Relaxed structures: VAl

The amount of Ga in VAl was varied, by putting it in place of one Al atom in cells of 32, 16 and 8 atoms. In each cell the atoms and the lattice relaxed.

VAl (P4/mmm), relaxed in PBE (GPAW):
{"group": "P4/mmm", "cell": {"a": 2.673, "c": 4.019}, "sites": [["Al", "1a", 0, 0, 0], ["V", "1d", 0.5, 0.5, 0.5]]}

Ga substituting for Al in VAl (P4/mmm), 6.25% Ga, relaxed in PBE (GPAW):
{"group": "I4/mmm", "cell": {"a": 10.677, "c": 8.046}, "sites": [["Al", "2b", 0, 0, 0.5], ["Al", "4c", 0, 0.5, 0], ["Al", "8h", 0.2499, 0.2499, 0.5], ["Al", "8i", 0, 0.2507, 0], ["Al", "8j", 0, 0.2498, 0.5], ["Ga", "2a", 0, 0, 0], ["V", "16k", 0.1255, 0.3745, 0.25], ["V", "16m", 0.1252, 0.1252, 0.2501]]}

Ga substituting for Al in VAl (P4/mmm), 12.5% Ga, relaxed in PBE (GPAW):
{"group": "I4/mmm", "cell": {"a": 7.554, "c": 8.034}, "sites": [["Al", "2b", 0, 0, 0.5], ["Al", "4c", 0, 0.5, 0], ["Al", "8h", 0.2494, 0.2494, 0.5], ["Ga", "2a", 0, 0, 0], ["V", "16n", 0, 0.2514, 0.2501]]}

Ga substituting for Al in VAl (P4/mmm), 25% Ga, relaxed in PBE (GPAW):
{"group": "I4/mmm", "cell": {"a": 5.336, "c": 8.031}, "sites": [["Al", "2b", 0, 0, 0.5], ["Al", "4c", 0, 0.5, 0], ["Ga", "2a", 0, 0, 0], ["V", "8f", 0.25, 0.25, 0.25]]}
